Orthorhombic Lu2FeO4 from first principles

The starting structure is that of La2NiO4 (Cmce), with Ni replaced by Fe, and La replaced by Lu.

Method
VASP relaxed the atoms and the lattice in PBE+U, with PBE PAW potentials (O, Fe_pv, Lu_3), a 520 eV cutoff, Gaussian smearing of 0.05 eV, U = 5.3 eV on Fe d and 4×4×2 k-points along the computed cell's own vectors. r2SCAN was run once at that geometry, with no U, from the same starting spins. The spins are collinear and spin–orbit coupling is left out, so no moment has an orbital part. An atom's moment is the part within a sphere round it, so the atoms' moments needn't add up to the cell's. In a test, such moments on V to Ni lay typically 0.2 to 0.4 μB from measured ordered moments. In a test, a search of spin orders like the one below ended with antiparallel spins for three in four known antiferromagnets, and with parallel ones for seven in eight ferromagnets.

Computing times, on virtual CPUs of a shared Intel Xeon server
Method | k-points | Work | Runs | Total CPU time
PBE+U (VASP) | 4×4×2 | 1 cell of 28 atoms, relaxed | 9 | 7.2 h
r2SCAN (VASP) | 4×4×2 | 1 cell of 28 atoms, fixed geometry | 1 | 1.7 h
A total includes any relaxation, mostly from another method's geometry, and further runs for band edges, spin states, other properties or references, whose cells and meshes can differ.

A machine-learned potential finds that the relaxed structure, once disturbed, distorts and gains about 84 meV per atom or more. With the Lu_3 pseudopotential, Lu's bonds to O and F come out up to about 1% shorter than in all-electron runs with the same functional, and volumes up to 4% smaller. The PBE+U formation energy is against the pure elements, each relaxed by the same method but with no U on Fe. It includes the fitted corrections of Wang et al. (2021) that the Materials Project uses: −0.687 eV for each O and −2.256 eV for each Fe. In a test on known compounds, such values lay typically 0.05 eV per atom from measured enthalpies, and over 0.18 in one case of ten. It doesn't show whether the crystal is stable against other compounds.

Structure
The crystal is orthorhombic (Cmce). Its 28-atom cell in fractional coordinates:
a, b, c = 5.368, 5.617, 11.716 Å; α, β, γ = 90°, 90°, 90°
O 0.25 0.25 0.9446
O 0.25 0.75 0.0554
O 0.75 0.75 0.0554
O 0.75 0.25 0.9446
O 0.5 0.1253 0.685
O 0.5 0.3747 0.185
O 0.5 0.8747 0.315
O 0.5 0.6253 0.815
O 0.75 0.25 0.4446
O 0.75 0.75 0.5554
O 0.25 0.75 0.5554
O 0.25 0.25 0.4446
O 0 0.1253 0.185
O 0 0.3747 0.685
O 0 0.8747 0.815
O 0 0.6253 0.315
Fe 0 0 0
Fe 0.5 0.5 0
Fe 0.5 0 0.5
Fe 0 0.5 0.5
Lu 0.5 0.0045 0.8514
Lu 0.5 0.4955 0.3514
Lu 0.5 0.9955 0.1486
Lu 0.5 0.5045 0.6486
Lu 0 0.0045 0.3514
Lu 0 0.4955 0.8514
Lu 0 0.9955 0.6486
Lu 0 0.5045 0.1486

Spin moments in μB, in the same order of atoms:
PBE+U: 0.00 0.00 0.00 0.00 −0.02 −0.02 −0.02 −0.02 0.00 0.00 0.00 0.00 0.02 0.02 0.02 0.02 3.69 −3.69 −3.69 3.69 −0.01 −0.01 −0.01 −0.01 0.01 0.01 0.01 0.01
r2SCAN: 0.00 0.00 0.00 0.00 −0.03 −0.03 −0.03 −0.03 0.00 0.00 0.00 0.00 0.03 0.03 0.03 0.03 3.54 −3.54 −3.54 3.54 −0.02 −0.02 −0.02 −0.02 0.02 0.02 0.02 0.02

Results
Property | Method and value
Net spin moment of the 28-atom cell | PBE+U gives 0.00 μB, r2SCAN gives 0.00 μB
Formation energy | PBE+U gives −3.150 eV/atom
Volume | PBE+U gives 12.62 Å³ per atom

In PBE+U the state given has antiparallel spins that cancel, and a gap at the computed k-points. Its spins started with sizes of 5 μB on Fe. The cell was doubled to hold this order. The crystal was first relaxed from a start with parallel spins, and two other patterns of signs were then tried at that geometry. The lower lay 32 meV per atom of Fe below the first state, so it was relaxed in its turn and is the one given. The first had parallel spins, with a net moment of 16.00 μB for this cell. An order that wasn't tried may lie lower. The relaxation kept the symmetry of the atoms and their starting spins. Any distortions of under 0.02 Å were then averaged out.